Computed properties of NiPd2In3 (P-3m1)

This crystal was built from PdIn (Pm-3m) by replacing 33.3% of the Pd by Pt in an ordered pattern, then replacing Pt by Ni.

Method
Structure relaxed by r2SCAN in a DFT program. Relaxed separately: the hybrid HSE06 and PBEsol.

Computing times, on virtual CPUs of a shared AMD EPYC server
Method | k-points | One run
r2SCAN | 9×9×6 | 38 s on 1 CPU
PBEsol | 9×9×6 | 25 s on 1 CPU
r2SCAN+rVV10 | 9×9×6 | 66 s on 1 CPU
HSE06 | 7×7×5 | 35 s on 4 CPUs
HSE12s | 7×7×5 | 35 s on 4 CPUs
One run is the wall time to compute the 6-atom cell from scratch, at fixed geometry with those k-points, plus any analysis of its bands, orbitals and charges, which differs between methods.

The properties listed below are for a state with no moment on Ni. HSE06 tends to make a metal's bands too wide and its moments too large, so a GGA is often nearer to measurement. The density of states is a broadened average over interpolated bands, and can be 20% or more from the value at the Fermi level itself.

Structure
The crystal is trigonal (P-3m1). Its primitive cell in JSON:
{"lattice_angstrom": [[3.2138, 0.0, 3.2138], [0.0, 3.2138, 3.2138], [-3.2424, -3.2424, 3.2424]], "species": ["Ni", "Pd", "Pd", "In", "In", "In"], "fractional": [[0.0, 0.0, 0.0], [0.3333, 0.3333, 0.3375], [0.6667, 0.6667, 0.6625], [0.3333, 0.3333, 0.8442], [0.6667, 0.6667, 0.1558], [0.0, 0.0, 0.5]]}

Properties
Formation energy (eV/atom): r2SCAN gives −0.393, HSE06 gives −0.529, PBEsol gives −0.374
Volume per atom (Å³): r2SCAN gives 16.74, HSE06 gives 16.76, PBEsol gives 16.46
Bulk modulus (GPa): HSE06 gives 131, PBEsol gives 138
Density of states at E_F (states/eV per atom): r2SCAN gives 0.38, HSE06 gives 0.26, PBEsol gives 0.40

It has no band gap in r2SCAN, and the states at the Fermi level are mainly In p and Ni d. It has none in HSE06 or HSE12s either.

Stability
At 0 K, r2SCAN finds no imaginary vibration at the zone centre, though the machine-learned potential SevenNet-0 finds a vibration that is very soft or unstable.